Crystal record: LaPt2GeSn (Pmm2)

This crystal was derived from LaPt2GeSi (Pmm2; itself made from LaPt2Si2 by substitution) by replacing Si by Sn.

We optimised the atoms and lattice with plane-wave PBEsol in VASP, keeping the symmetry. For comparison we relaxed it with the machine-learned potential PET-MAD-S 1.6.

Computing times, on virtual CPUs of a shared server
Method | k-points | One run
PBEsol (VASP) | 8×8×4 | 2.9 min on 8 CPUs
MS2 (VASP) | 8×8×4 | 4.4 min on 6 CPUs
PET-MAD-S 1.6 | n/a | under 1 s on 1 CPU
One run is the wall time to compute the 10-atom cell from scratch, at fixed geometry with those k-points, plus any analysis of its bands, orbitals and charges, which differs between methods.

A machine-learned potential finds that this structure, once disturbed, distorts and gains at least 13 meV per atom. The density of states is a broadened average over interpolated bands, and can be 20% or more from the value at the Fermi level itself.

Property | PBEsol | PET-MAD-S 1.6
Formation energy (eV/atom) | −0.925 | −0.978
Volume per atom (Å³) | 20.66 | 21.10
Density of states at E_F (states/eV per atom) | 0.55 | n/a

It has no band gap in PBEsol.

At 0 K, PET-MAD-S 1.6 finds it unstable, with imaginary vibration at the zone centre (down to 39i cm⁻¹).

The crystal is orthorhombic, Pmm2 (No. 25), with a = 4.459 Å, b = 4.467 Å, c = 10.372 Å. Its sites are Sn 1d (1/2, 1/2, 0.5046), 1c (1/2, 0, 0.1274); Ge 1a (0, 0, 0.5048), 1b (0, 1/2, 0.8711); La 1b (0, 1/2, 0.2522), 1c (1/2, 0, 0.7540); Pt 1a (0, 0, 0.9870), 1d (1/2, 1/2, 0.9870), 1b (0, 1/2, 0.6347), 1c (1/2, 0, 0.3773).